Crystal record: Bi4TeSe3 (R-3m)

The starting structure is that of BiSe (Fm-3m), with 1/4 of the Se replaced by Te in one ordered arrangement.

PBEsol: plane-wave DFT (VASP), gave the structure
PET-MAD-S 1.6: machine-learned potential, relaxed for itself

Computing times, on virtual CPUs of a shared server
Method | k-points | One run
PBEsol (VASP) | 9×9×9 | 4 min on 2 CPUs
PET-MAD-S 1.6 | n/a | under 1 s on 1 CPU
One run is the wall time to compute the 8-atom cell from scratch, at fixed geometry with those k-points, plus any analysis of its bands, orbitals and charges, which differs between methods.

A machine-learned potential finds that this structure, once disturbed, distorts and gains at least 12 meV per atom. The density of states is a broadened average over interpolated bands, and can be 20% or more from the value at the Fermi level itself.

data_Bi4TeSe3
_symmetry_space_group_name_H-M 'R-3m'
_symmetry_Int_Tables_number 166
_cell_length_a 4.615
_cell_length_b 4.615
_cell_length_c 36.657
_cell_angle_alpha 90
_cell_angle_beta 90
_cell_angle_gamma 120
loop_
_atom_site_label
_atom_site_fract_x
_atom_site_fract_y
_atom_site_fract_z
Se1 0 0 0
Se2 0 0 0.2532
Te1 0 0 0.5
Bi1 0 0 0.119
Bi2 0 0 0.3736

Formation energy (eV/atom): PBEsol gives −0.175, PET-MAD-S 1.6 gives −0.130
Volume per atom (Å³): PBEsol gives 28.18, PET-MAD-S 1.6 gives 29.41
Density of states at E_F (states/eV per atom): PBEsol gives 0.53

It has no band gap in PBEsol, and the states at the Fermi level are mainly Bi p. The tight-binding model GFN1-xTB disagrees on the volume per atom, giving 25.88 Å³.

At 0 K, PET-MAD-S 1.6 finds almost no stiffness against one strain.